Relaxed structures: BiInSb2Te6

Hydrostatic pressure was applied to BiInSb2Te6. The atoms and the lattice relaxed at each pressure.

BiInSb2Te6 (R3m), at 0.5 GPa, relaxed in PBE+D3(BJ):
{"group": "R3m", "cell": {"a": 4.29, "c": 58.878}, "sites": [["Bi", "3a", 0, 0, 0.2005], ["In", "3a", 0, 0, 0.3006], ["Sb", "3a", 0, 0, 0.699], ["Sb", "3a", 0, 0, 0.799], ["Te", "3a", 0, 0, 0.1034], ["Te", "3a", 0, 0, 0.3944], ["Te", "3a", 0, 0, 0.4983], ["Te", "3a", 0, 0, 0.6082], ["Te", "3a", 0, 0, 0.8973], ["Te", "3a", 0, 0, 0.9994]]}

BiInSb2Te6 (R3m), at 1 GPa, relaxed in PBE+D3(BJ):
{"group": "R3m", "cell": {"a": 4.277, "c": 58.569}, "sites": [["Bi", "3a", 0, 0, 0.2006], ["In", "3a", 0, 0, 0.3005], ["Sb", "3a", 0, 0, 0.699], ["Sb", "3a", 0, 0, 0.799], ["Te", "3a", 0, 0, 0.1031], ["Te", "3a", 0, 0, 0.3946], ["Te", "3a", 0, 0, 0.4984], ["Te", "3a", 0, 0, 0.6079], ["Te", "3a", 0, 0, 0.8976], ["Te", "3a", 0, 0, 0.9993]]}

BiInSb2Te6 (R3m), at 2 GPa, relaxed in PBE+D3(BJ):
{"group": "R3m", "cell": {"a": 4.25, "c": 58.116}, "sites": [["Bi", "3a", 0, 0, 0.2008], ["In", "3a", 0, 0, 0.3004], ["Sb", "3a", 0, 0, 0.6991], ["Sb", "3a", 0, 0, 0.7989], ["Te", "3a", 0, 0, 0.1028], ["Te", "3a", 0, 0, 0.3949], ["Te", "3a", 0, 0, 0.4984], ["Te", "3a", 0, 0, 0.6075], ["Te", "3a", 0, 0, 0.8982], ["Te", "3a", 0, 0, 0.9991]]}
